Relaxed structures: HfTi2C3

One point defect at a time was put into HfTi2C3: C vacancy (next to 4 Hf and 2 Ti); Hf vacancy. The perfect cell has 30 atoms. Its lattice was held, and the atoms relaxed.

HfTi2C3 (I4/mmm), relaxed in r2SCAN+D3(BJ)+SOC:
{"group": "I4/mmm", "cell": {"a": 3.139, "c": 13.234}, "sites": [["C", "2b", 0, 0, 0.5], ["C", "4e", 0, 0, 0.171], ["Hf", "2a", 0, 0, 0], ["Ti", "4e", 0, 0, 0.33]]}

A neutral C vacancy (next to 4 Hf and 2 Ti) in HfTi2C3 (I4/mmm), 30-atom cell, relaxed in r2SCAN:
{"group": "I4/m", "cell": {"a": 7.049, "c": 13.288}, "sites": [["C", "4e", 0, 0, 0.1707], ["C", "8h", 0.0977, 0.698, 0], ["C", "16i", 0.0987, 0.7029, 0.3297], ["Hf", "2a", 0, 0, 0], ["Hf", "8h", 0.1027, 0.6958, 0.5], ["Ti", "4e", 0, 0, 0.32], ["Ti", "16i", 0.1042, 0.6973, 0.1689]]}

A neutral C vacancy (next to 4 Hf and 2 Ti) in HfTi2C3 (I4/mmm), 30-atom cell, relaxed in PBEsol:
{"group": "I4/m", "cell": {"a": 6.994, "c": 13.187}, "sites": [["C", "4e", 0, 0, 0.1706], ["C", "8h", 0.0973, 0.698, 0], ["C", "16i", 0.0987, 0.7027, 0.3296], ["Hf", "2a", 0, 0, 0], ["Hf", "8h", 0.1024, 0.697, 0.5], ["Ti", "4e", 0, 0, 0.3207], ["Ti", "16i", 0.1035, 0.6976, 0.1686]]}

A neutral C vacancy (next to 4 Hf and 2 Ti) in HfTi2C3 (I4/mmm), 30-atom cell, relaxed in r2SCAN+D3(BJ)+SOC:
{"group": "I4/m", "cell": {"a": 7.019, "c": 13.234}, "sites": [["C", "4e", 0, 0, 0.1706], ["C", "8h", 0.0976, 0.698, 0], ["C", "16i", 0.0987, 0.7029, 0.3298], ["Hf", "2a", 0, 0, 0], ["Hf", "8h", 0.1025, 0.6963, 0.5], ["Ti", "4e", 0, 0, 0.3204], ["Ti", "16i", 0.104, 0.6974, 0.1688]]}

A neutral Hf vacancy in HfTi2C3 (I4/mmm), 30-atom cell, relaxed in r2SCAN:
{"group": "I4/m", "cell": {"a": 7.049, "c": 13.288}, "sites": [["C", "2b", 0, 0, 0.5], ["C", "4e", 0, 0, 0.1763], ["C", "8h", 0.1021, 0.6922, 0], ["C", "16i", 0.104, 0.6985, 0.3297], ["Hf", "8h", 0.1102, 0.6981, 0.5], ["Ti", "4e", 0, 0, 0.3311], ["Ti", "16i", 0.0973, 0.7042, 0.1692]]}

A neutral Hf vacancy in HfTi2C3 (I4/mmm), 30-atom cell, relaxed in PBEsol:
{"group": "I4/m", "cell": {"a": 6.994, "c": 13.187}, "sites": [["C", "2b", 0, 0, 0.5], ["C", "4e", 0, 0, 0.1747], ["C", "8h", 0.1016, 0.6948, 0], ["C", "16i", 0.1031, 0.6987, 0.3296], ["Hf", "8h", 0.1087, 0.6982, 0.5], ["Ti", "4e", 0, 0, 0.331], ["Ti", "16i", 0.0978, 0.7035, 0.1689]]}

A neutral Hf vacancy in HfTi2C3 (I4/mmm), 30-atom cell, relaxed in r2SCAN+D3(BJ)+SOC:
{"group": "I4/m", "cell": {"a": 7.019, "c": 13.234}, "sites": [["C", "2b", 0, 0, 0.5], ["C", "4e", 0, 0, 0.1757], ["C", "8h", 0.102, 0.6929, 0], ["C", "16i", 0.1037, 0.6986, 0.3298], ["Hf", "8h", 0.1099, 0.6981, 0.5], ["Ti", "4e", 0, 0, 0.3311], ["Ti", "16i", 0.0974, 0.7041, 0.169]]}
